Relaxed structures: Pb2SeTe

Biaxial strain was applied to Pb2SeTe in the (0001) plane. Positive strain is tensile. Indices refer to the conventional cell of the ordered crystal (R-3m). On the cubic axes of the simpler crystal in which Se and Te aren't told apart, (0001) is of the type {111}. The atoms and the rest of the lattice relaxed, so that the only stress is the imposed one.

Pb2SeTe (R-3m), -1% biaxial strain in the (0001) plane, relaxed in PBEsol (VASP):
{"group": "R-3m", "cell": {"a": 4.391, "c": 21.947}, "sites": [["Pb", "6c", 0, 0, 0.2554], ["Se", "3a", 0, 0, 0], ["Te", "3b", 0, 0, 0.5]]}

Pb2SeTe (R-3m), +1% biaxial strain in the (0001) plane, relaxed in PBEsol (VASP):
{"group": "R-3m", "cell": {"a": 4.48, "c": 21.472}, "sites": [["Pb", "6c", 0, 0, 0.2556], ["Se", "3a", 0, 0, 0], ["Te", "3b", 0, 0, 0.5]]}

Pb2SeTe (R-3m), +2% biaxial strain in the (0001) plane, relaxed in PBEsol (VASP):
{"group": "R-3m", "cell": {"a": 4.524, "c": 21.232}, "sites": [["Pb", "6c", 0, 0, 0.2557], ["Se", "3a", 0, 0, 0], ["Te", "3b", 0, 0, 0.5]]}

Pb2SeTe (R-3m), +2% biaxial strain in the (0001) plane, other dimensions held, relaxed in PBEsol (VASP):
{"group": "R-3m", "cell": {"a": 4.524, "c": 21.708}, "sites": [["Pb", "6c", 0, 0, 0.2556], ["Se", "3a", 0, 0, 0], ["Te", "3b", 0, 0, 0.5]]}
